Relaxed structures: CsKAs2P

In CsKAs2P, one As atom in 12 was replaced by S, Ge or Pb. All runs used one cell of 30 atoms, in which the atoms and the lattice relaxed.

CsKAs2P (Fmmm), relaxed in r2SCAN:
{"group": "Fmmm", "cell": {"a": 8.616, "b": 9.97, "c": 16.315}, "sites": [["As", "16n", 0.2318, 0, 0.4266], ["Cs", "8f", 0.25, 0.25, 0.25], ["K", "8h", 0, 0.2448, 0], ["P", "8i", 0, 0, 0.3596]]}

CsKAs2P (Fmmm), relaxed in PBEsol:
{"group": "Fmmm", "cell": {"a": 8.484, "b": 9.868, "c": 16.039}, "sites": [["As", "16n", 0.2358, 0, 0.4251], ["Cs", "8f", 0.25, 0.25, 0.25], ["K", "8h", 0, 0.2481, 0], ["P", "8i", 0, 0, 0.357]]}

S substituting for As in CsKAs2P (Fmmm), 1 in 12, spin-polarized, relaxed in r2SCAN:
30
Lattice="0.0354 4.9577 -8.1189 -0.0102 4.9693 8.126 13.0248 -4.9288 -0.0402" pbc="T T T"
Cs 2.22 2.5 -4.073
Cs 6.61 2.5 -4.092
Cs 10.905 2.543 -4.099
P 13.01 -0.055 -2.337
P 8.708 5.128 -2.305
P 4.42 0.317 -2.242
S 6.131 -0.45 -1.166
As 11.026 0.145 -1.238
As 6.727 4.866 -1.214
As 10.692 4.926 -1.211
As 1.967 5.056 -1.2
K 0.011 2.383 -0.056
K 8.644 -2.335 -0.033
K 8.721 2.434 -0.005
K 4.327 2.672 -0.026
K 4.322 7.239 0.044
K 0.034 7.555 0.043
As 11.032 -0.061 1.15
As 6.317 0.269 1.069
As 2.408 0.204 1.173
As 1.971 4.861 1.189
As 6.729 5.093 1.177
As 10.693 5.099 1.177
P 4.415 -0.294 2.205
P 13.018 0.142 2.245
P 8.71 4.874 2.268
Cs 6.44 2.529 4.041
Cs 10.872 2.508 4.032
Cs 2.213 2.487 4.061
As 2.42 4.75 6.909

S substituting for As in CsKAs2P (Fmmm), 1 in 12, spin-polarized, relaxed in PBEsol:
30
Lattice="0.0265 4.8904 -7.9813 -0.0019 4.8958 7.9845 12.8936 -4.8595 -0.0243" pbc="T T T"
P 4.396 4.603 -5.767
Cs 2.192 2.465 -4
Cs 6.531 2.466 -4.019
Cs 10.792 2.501 -4.018
P 12.884 -0.069 -2.323
P 8.621 5.06 -2.305
P 4.363 0.301 -2.24
S 6.084 -0.432 -1.16
As 10.901 0.167 -1.224
As 6.638 4.793 -1.212
As 10.608 4.844 -1.21
As 1.972 5.013 -1.2
K 0.009 2.368 -0.069
K 8.562 -2.326 -0.027
K 8.638 2.422 0.005
K 4.291 2.612 -0.032
K 4.285 7.157 0.051
K 0.029 7.429 0.056
As 6.274 0.259 1.077
As 10.903 -0.088 1.165
As 2.365 0.216 1.182
As 1.973 4.763 1.19
As 6.64 5.022 1.184
As 10.609 5.041 1.181
P 12.888 0.154 2.262
P 8.625 4.797 2.277
Cs 2.177 2.457 3.995
Cs 6.383 2.49 3.974
Cs 10.763 2.478 3.973
As 2.378 4.667 6.781

Ge substituting for As in CsKAs2P (Fmmm), 1 in 12, spin-polarized, relaxed in r2SCAN:
30
Lattice="-0.0051 4.9423 -8.1931 0.0051 4.9423 8.1931 13.0637 -4.9423 0.0086" pbc="T T T"
Cs 6.533 2.5 -4.158
Cs 10.881 2.457 -4.084
Cs 2.184 2.447 -4.05
P 4.335 0 -2.298
P 0.009 4.942 -2.282
P 8.719 4.942 -2.298
As 2.308 0 -1.17
Ge 6.36 0 -1.235
As 11.079 0 -1.178
As 2.001 4.942 -1.181
As 6.721 4.942 -1.208
As 10.712 4.942 -1.202
K 13.056 -2.541 0.014
K 8.73 -2.394 0.008
K 8.73 2.394 0.008
K 13.056 2.541 0.014
K 4.331 2.567 0.016
K 4.331 7.318 0.016
As 2.359 0 1.224
As 6.356 0 1.164
As 11.072 0 1.216
As 1.995 4.942 1.214
As 6.72 4.942 1.185
As 10.709 4.942 1.192
P 4.341 0 2.319
P 13.062 0 2.318
P 8.714 4.942 2.284
Cs 6.538 2.442 4.035
Cs 2.189 2.495 4.143
Cs 10.886 2.485 4.109

Ge substituting for As in CsKAs2P (Fmmm), 1 in 12, spin-polarized, relaxed in PBEsol:
30
Lattice="-0.0075 4.8787 -8.0607 0.0075 4.8787 8.0607 12.8817 -4.8787 0.0124" pbc="T T T"
Cs 6.432 2.471 -4.086
Cs 2.163 2.421 -3.995
Cs 10.725 2.427 -4.014
P 4.269 0 -2.305
P 0.008 4.879 -2.287
P 8.595 4.879 -2.294
As 2.248 0 -1.174
Ge 6.308 0 -1.239
As 10.895 0 -1.176
As 2.005 4.879 -1.185
As 6.596 4.879 -1.201
As 10.593 4.879 -1.196
K 12.88 -2.488 0.018
K 8.602 -2.387 0.014
K 8.602 2.387 0.014
K 4.27 2.494 0.022
K 12.88 2.488 0.018
K 4.27 7.263 0.022
As 2.294 0 1.225
As 6.301 0 1.163
As 10.889 0 1.219
As 1.999 4.879 1.21
As 6.592 4.879 1.193
As 10.587 4.879 1.2
P 4.289 0 2.327
P 0.001 4.879 2.31
P 8.59 4.879 2.295
Cs 6.44 2.408 3.974
Cs 10.733 2.452 4.047
Cs 2.17 2.458 4.066

Pb substituting for As in CsKAs2P (Fmmm), 1 in 12, spin-polarized, relaxed in r2SCAN:
30
Lattice="-0.1651 4.9783 -8.2612 0.1651 4.9783 8.2612 13.0175 -4.9783 0.2688" pbc="T T T"
Cs 2.048 2.44 -4.088
Cs 6.394 2.675 -4.12
Cs 10.735 2.42 -3.845
P 4.195 0 -2.415
P -0.036 4.978 -2.268
P 8.7 4.978 -2.064
Pb 6.581 0 -1.349
As 2.278 0 -1.16
As 1.974 4.978 -1.196
As 6.707 4.978 -0.973
As 10.696 4.978 -0.968
As 11.002 0 -0.877
K 4.316 2.564 0.061
K 4.316 7.393 0.061
K 8.751 -2.468 0.291
K 13.001 -2.545 0.285
K 8.751 2.468 0.291
K 13.001 2.545 0.285
As 2.367 0 1.229
As 1.991 4.978 1.202
As 6.396 0 1.333
As 6.692 4.978 1.422
As 10.691 4.978 1.436
As 11.019 0 1.522
P 4.331 0 2.353
P 8.688 4.978 2.53
P 13.026 0 2.594
Cs 6.559 2.303 4.141
Cs 2.213 2.538 4.173
Cs 10.9 2.558 4.416

Pb substituting for As in CsKAs2P (Fmmm), 1 in 12, spin-polarized, relaxed in PBEsol:
30
Lattice="-0.171 4.9214 -8.1172 0.171 4.9214 8.1172 12.8047 -4.9214 0.2777" pbc="T T T"
Cs 2.02 2.42 -4.03
Cs 6.271 2.655 -4.042
Cs 10.55 2.393 -3.759
P 4.137 0 -2.422
P -0.043 4.921 -2.27
P 8.56 4.921 -2.049
Pb 6.526 0 -1.353
As 2.215 0 -1.175
As 1.974 4.921 -1.201
As 6.562 4.921 -0.958
As 10.779 0 -0.865
As 10.557 4.921 -0.949
K 4.245 2.491 0.059
K 4.245 7.352 0.059
K 8.602 -2.469 0.306
K 12.795 -2.49 0.296
K 8.602 2.469 0.306
K 12.795 2.49 0.296
As 2.289 0 1.223
As 1.996 4.921 1.197
As 6.332 0 1.316
As 6.54 4.921 1.438
As 10.804 0 1.536
As 10.546 4.921 1.456
P 4.267 0 2.351
P 12.818 0 2.604
P 8.538 4.921 2.551
Cs 6.442 2.266 4.075
Cs 2.191 2.501 4.087
Cs 10.721 2.528 4.358
